Computed properties of HfPdZn4 (P4/mmm)

HfPdZn4 was modelled from HfAgZn4 (P4/mmm) by replacing Ag by Pd.

Our DFT code relaxed the cell in r2SCAN, with our DFT code's soft PAW datasets, plane waves to 500 eV, Gaussian smearing of 0.1 eV. A copy was also relaxed with PBEsol (our DFT code).

Computing times, on virtual CPUs of a shared AMD EPYC server
Method | k-points | One run
r2SCAN (our DFT code) | 12×12×4 | 59 s on 1 CPU
PBEsol (our DFT code) | 12×12×4 | 34 s on 1 CPU
SCAN (VASP) | 12×12×4 | not given
HSE06 (our DFT code) | 10×10×3 | 40 s on 4 CPUs
HSE12 (our DFT code) | 10×10×3 | 41 s on 4 CPUs
One run is the wall time to compute the 6-atom cell from scratch, at fixed geometry with those k-points, plus any analysis of its bands, orbitals and charges, which differs between methods.

The plasma energy is the unscreened one, from the bands' slopes on the Fermi surface, which was sampled on a fine grid of its own, and not on the k-mesh. It is not the plasmon's energy, which is shifted by transitions between bands. Among metals that have been measured, Drude fits to optical data mostly come within 10% of such values for simple and noble metals. They are up to about 40% lower for transition metals and their compounds, and lower still for strongly correlated ones. The mean over directions is a root mean square. Spin-orbit coupling can matter with Hf: in tests on metals with 5d elements, it lowered the plasma energy by 5% typically and 17% at most. The product ρλ of resistivity and mean free path follows from the Fermi surface alone, which was sampled on a fine grid of its own, and not on the k-mesh. It assumes one mean free path λ for all electrons, and gives neither ρ nor λ by itself. The smaller it is, the less resistivity a thin film's or wire's surfaces add. As a guide to real films it is rough: among metals that have been measured, fits to resistivity against thickness match it for some, and are larger for most, at times tenfold. The mean over directions is a harmonic one, and can be far from the value in any one direction: here the values in the basal plane and along c differ by a factor of up to 2.0. Spin-orbit coupling can matter with Hf: in tests on W and Pt, it raised ρλ by 10 to 25%.

data_HfPdZn4
_symmetry_space_group_name_H-M 'P4/mmm'
_symmetry_Int_Tables_number 123
_cell_length_a 3.021
_cell_length_b 3.021
_cell_length_c 9.977
_cell_angle_alpha 90
_cell_angle_beta 90
_cell_angle_gamma 90
loop_
_atom_site_label
_atom_site_fract_x
_atom_site_fract_y
_atom_site_fract_z
Zn1 0 0 0.3467
Zn2 0.5 0.5 0.1948
Pd1 0.5 0.5 0.5
Hf1 0 0 0

Method | Formation energy (eV/atom) | Volume per atom (Å³) | Drude plasma energy (mean over directions), in eV | Resistivity times mean free path, ρλ (mean over directions), in 10⁻¹⁶ Ω m²
r2SCAN | −0.280 | 15.18 | 5.59 | 10.7
PBEsol | −0.273 | 14.92 | 5.48 | 10.5

It has no band gap in r2SCAN. It has none in HSE06 or HSE12 either.

At 0 K, N12 in the program VASP finds no imaginary vibration at the zone centre.